Cs2TeI4 (I4/mmm)

The starting structure is a calculated one from the Alexandria database (agm003445672).

Method
Structure relaxed by HSE06 in our DFT code. Relaxed separately: r2SCAN (our DFT code) and the machine-learned potential SevenNet-l3i5.

Computing times, on virtual CPUs of a shared AMD EPYC server
Method | k-points | One run
HSE06 (our DFT code) | 4×4×4 | 59 s on 4 CPUs
HSE06 (VASP) | 2×2×2 | not given
r2SCAN (our DFT code) | 4×4×4 | 55 s on 1 CPU
r2SCAN+D3(BJ)-ATM (our DFT code) | 4×4×4 | 20 s on 1 CPU
TASK (VASP) | 4×4×4 | not given
HISS (our DFT code) | 2×2×2 | 50 s on 1 CPU
SevenNet-l3i5 | n/a | under 1 s on 1 CPU
One run is the wall time to compute the 7-atom cell from scratch, at fixed geometry with those k-points, plus any analysis of its bands, orbitals and charges, which differs between methods. Semilocal runs correct the energies, forces and stresses of HSE06 (VASP) and HISS (our DFT code) for a coarse k-mesh, and a single run's time leaves them out.

Spin-orbit coupling is left out of the properties listed below, though the crystal holds I and Te. The formation energy's elemental references include the I2 molecule.

Structure
The crystal is tetragonal (I4/mmm). Its primitive cell in JSON:
{"lattice_angstrom": [[-4.3436, 4.3436, 5.1556], [4.3436, -4.3436, 5.1556], [4.3436, 4.3436, -5.1556]], "species": ["Te", "I", "I", "I", "I", "Cs", "Cs"], "fractional": [[0.0, 0.0, 0.0], [0.2418, 0.2418, 0.4837], [0.7582, 0.7582, 0.5163], [0.2418, 0.7582, 0.0], [0.7582, 0.2418, 0.0], [0.75, 0.25, 0.5], [0.25, 0.75, 0.5]]}

Cs has 8 I at 4.01 Å; Te has 4 I at 2.97 Å.

Properties
Property | HSE06 | r2SCAN | SevenNet-l3i5
Band gap (eV) | 2.46 | 1.78 | n/a
Formation energy (eV/atom) | −1.129 | −1.236 | −1.055
Volume per atom (Å³) | 55.58 | 54.03 | 55.54
Bulk modulus (GPa) | n/a | n/a | 7
Harmonic-mean electron mass (m_e) | n/a | 0.590 | n/a
Harmonic-mean hole mass (m_e) | n/a | 4.45 | n/a

In HSE06 the gap is indirect. TASK in the program VASP disagrees on the harmonic-mean electron mass, giving 0.868 m_e.

Stability
At 0 K, PBEsol in our DFT code finds no imaginary vibration at the zone centre.